Relaxed structures: BaSr3SeTe3

Biaxial strain was applied to BaSr3SeTe3 in the (010) plane. Positive strain is tensile. Indices refer to the conventional cell of the ordered crystal (Amm2). The atoms and the rest of the lattice relaxed, so that the only stress is the imposed one.

BaSr3SeTe3 (Amm2), relaxed in HSE06 (VASP):
{"group": "Amm2", "cell": {"a": 4.714, "b": 13.404, "c": 9.447}, "sites": [["Ba", "2a", 0, 0, 0.7604], ["Se", "2b", 0.5, 0, 0.0078], ["Sr", "2a", 0, 0, 0.2394], ["Sr", "4e", 0.5, 0.2454, 0.0005], ["Te", "2b", 0.5, 0, 0.4917], ["Te", "4d", 0, 0.2456, 0.2499]]}

BaSr3SeTe3 (Amm2), -2% biaxial strain in the (010) plane, relaxed in HSE06 (VASP):
{"group": "Amm2", "cell": {"a": 4.62, "b": 13.486, "c": 9.257}, "sites": [["Ba", "2a", 0, 0, 0.761], ["Se", "2b", 0.5, 0, 0.0084], ["Sr", "2a", 0, 0, 0.2388], ["Sr", "4e", 0.5, 0.2459, 0.0004], ["Te", "2b", 0.5, 0, 0.4913], ["Te", "4d", 0, 0.2457, 0.2499]]}

BaSr3SeTe3 (Amm2), -2% biaxial strain in the (010) plane, relaxed in PBEsol (VASP):
{"group": "Amm2", "cell": {"a": 4.564, "b": 13.305, "c": 9.144}, "sites": [["Ba", "2a", 0, 0, 0.7611], ["Se", "2b", 0.5, 0, 0.0084], ["Sr", "2a", 0, 0, 0.2387], ["Sr", "4e", 0.5, 0.2456, 0.0003], ["Te", "2b", 0.5, 0, 0.4913], ["Te", "4d", 0, 0.2457, 0.2499]]}

BaSr3SeTe3 (Amm2), -2% biaxial strain in the (010) plane, relaxed in r2SCAN (VASP):
{"group": "Amm2", "cell": {"a": 4.63, "b": 13.511, "c": 9.277}, "sites": [["Ba", "2a", 0, 0, 0.7611], ["Se", "2b", 0.5, 0, 0.0088], ["Sr", "2a", 0, 0, 0.2388], ["Sr", "4e", 0.5, 0.2459, 0.0003], ["Te", "2b", 0.5, 0, 0.4912], ["Te", "4d", 0, 0.2456, 0.2498]]}

BaSr3SeTe3 (Amm2), -1% biaxial strain in the (010) plane, relaxed in HSE06 (VASP):
{"group": "Amm2", "cell": {"a": 4.667, "b": 13.445, "c": 9.351}, "sites": [["Ba", "2a", 0, 0, 0.7607], ["Se", "2b", 0.5, 0, 0.0081], ["Sr", "2a", 0, 0, 0.2391], ["Sr", "4e", 0.5, 0.2457, 0.0004], ["Te", "2b", 0.5, 0, 0.4915], ["Te", "4d", 0, 0.2457, 0.2499]]}

BaSr3SeTe3 (Amm2), -1% biaxial strain in the (010) plane, relaxed in PBEsol (VASP):
{"group": "Amm2", "cell": {"a": 4.61, "b": 13.271, "c": 9.237}, "sites": [["Ba", "2a", 0, 0, 0.7609], ["Se", "2b", 0.5, 0, 0.0081], ["Sr", "2a", 0, 0, 0.2389], ["Sr", "4e", 0.5, 0.2454, 0.0004], ["Te", "2b", 0.5, 0, 0.4915], ["Te", "4d", 0, 0.2457, 0.2499]]}

BaSr3SeTe3 (Amm2), -1% biaxial strain in the (010) plane, relaxed in r2SCAN (VASP):
{"group": "Amm2", "cell": {"a": 4.677, "b": 13.472, "c": 9.372}, "sites": [["Ba", "2a", 0, 0, 0.7609], ["Se", "2b", 0.5, 0, 0.0085], ["Sr", "2a", 0, 0, 0.2391], ["Sr", "4e", 0.5, 0.2457, 0.0003], ["Te", "2b", 0.5, 0, 0.4914], ["Te", "4d", 0, 0.2456, 0.2498]]}

BaSr3SeTe3 (Amm2), +1% biaxial strain in the (010) plane, relaxed in HSE06 (VASP):
{"group": "Amm2", "cell": {"a": 4.762, "b": 13.363, "c": 9.54}, "sites": [["Ba", "2a", 0, 0, 0.7601], ["Se", "2b", 0.5, 0, 0.0075], ["Sr", "2a", 0, 0, 0.2398], ["Sr", "4e", 0.5, 0.2452, 0.0005], ["Te", "2b", 0.5, 0, 0.492], ["Te", "4d", 0, 0.2456, 0.2498]]}

BaSr3SeTe3 (Amm2), +1% biaxial strain in the (010) plane, relaxed in PBEsol (VASP):
{"group": "Amm2", "cell": {"a": 4.703, "b": 13.203, "c": 9.424}, "sites": [["Ba", "2a", 0, 0, 0.7603], ["Se", "2b", 0.5, 0, 0.0075], ["Sr", "2a", 0, 0, 0.2395], ["Sr", "4e", 0.5, 0.245, 0.0005], ["Te", "2b", 0.5, 0, 0.492], ["Te", "4d", 0, 0.2456, 0.2498]]}

BaSr3SeTe3 (Amm2), +1% biaxial strain in the (010) plane, relaxed in r2SCAN (VASP):
{"group": "Amm2", "cell": {"a": 4.772, "b": 13.394, "c": 9.561}, "sites": [["Ba", "2a", 0, 0, 0.7603], ["Se", "2b", 0.5, 0, 0.0079], ["Sr", "2a", 0, 0, 0.2398], ["Sr", "4e", 0.5, 0.2452, 0.0005], ["Te", "2b", 0.5, 0, 0.4918], ["Te", "4d", 0, 0.2455, 0.2497]]}

BaSr3SeTe3 (Amm2), +2% biaxial strain in the (010) plane, relaxed in HSE06 (VASP):
{"group": "Amm2", "cell": {"a": 4.809, "b": 13.324, "c": 9.635}, "sites": [["Ba", "2a", 0, 0, 0.7597], ["Se", "2b", 0.5, 0, 0.0071], ["Sr", "2a", 0, 0, 0.2403], ["Sr", "4e", 0.5, 0.2449, 0.0006], ["Te", "2b", 0.5, 0, 0.4922], ["Te", "4d", 0, 0.2455, 0.2498]]}

BaSr3SeTe3 (Amm2), +2% biaxial strain in the (010) plane, relaxed in PBEsol (VASP):
{"group": "Amm2", "cell": {"a": 4.75, "b": 13.17, "c": 9.517}, "sites": [["Ba", "2a", 0, 0, 0.76], ["Se", "2b", 0.5, 0, 0.0071], ["Sr", "2a", 0, 0, 0.2399], ["Sr", "4e", 0.5, 0.2448, 0.0006], ["Te", "2b", 0.5, 0, 0.4922], ["Te", "4d", 0, 0.2455, 0.2498]]}

BaSr3SeTe3 (Amm2), +2% biaxial strain in the (010) plane, relaxed in r2SCAN (VASP):
{"group": "Amm2", "cell": {"a": 4.819, "b": 13.356, "c": 9.656}, "sites": [["Ba", "2a", 0, 0, 0.7599], ["Se", "2b", 0.5, 0, 0.0075], ["Sr", "2a", 0, 0, 0.2402], ["Sr", "4e", 0.5, 0.2449, 0.0005], ["Te", "2b", 0.5, 0, 0.492], ["Te", "4d", 0, 0.2454, 0.2496]]}

BaSr3SeTe3 (Amm2), +2% biaxial strain in the (010) plane, other dimensions held, relaxed in HSE06 (VASP):
{"group": "Amm2", "cell": {"a": 4.809, "b": 13.404, "c": 9.635}, "sites": [["Ba", "2a", 0, 0, 0.7598], ["Se", "2b", 0.5, 0, 0.0071], ["Sr", "2a", 0, 0, 0.2402], ["Sr", "4e", 0.5, 0.245, 0.0006], ["Te", "2b", 0.5, 0, 0.4922], ["Te", "4d", 0, 0.2455, 0.2497]]}

BaSr3SeTe3 (Amm2), +2% biaxial strain in the (010) plane, other dimensions held, relaxed in PBEsol (VASP):
{"group": "Amm2", "cell": {"a": 4.75, "b": 13.237, "c": 9.517}, "sites": [["Ba", "2a", 0, 0, 0.7601], ["Se", "2b", 0.5, 0, 0.0071], ["Sr", "2a", 0, 0, 0.2399], ["Sr", "4e", 0.5, 0.2449, 0.0006], ["Te", "2b", 0.5, 0, 0.4922], ["Te", "4d", 0, 0.2456, 0.2498]]}

BaSr3SeTe3 (Amm2), +2% biaxial strain in the (010) plane, other dimensions held, relaxed in r2SCAN (VASP):
{"group": "Amm2", "cell": {"a": 4.819, "b": 13.433, "c": 9.656}, "sites": [["Ba", "2a", 0, 0, 0.76], ["Se", "2b", 0.5, 0, 0.0075], ["Sr", "2a", 0, 0, 0.2401], ["Sr", "4e", 0.5, 0.245, 0.0006], ["Te", "2b", 0.5, 0, 0.4919], ["Te", "4d", 0, 0.2454, 0.2497]]}
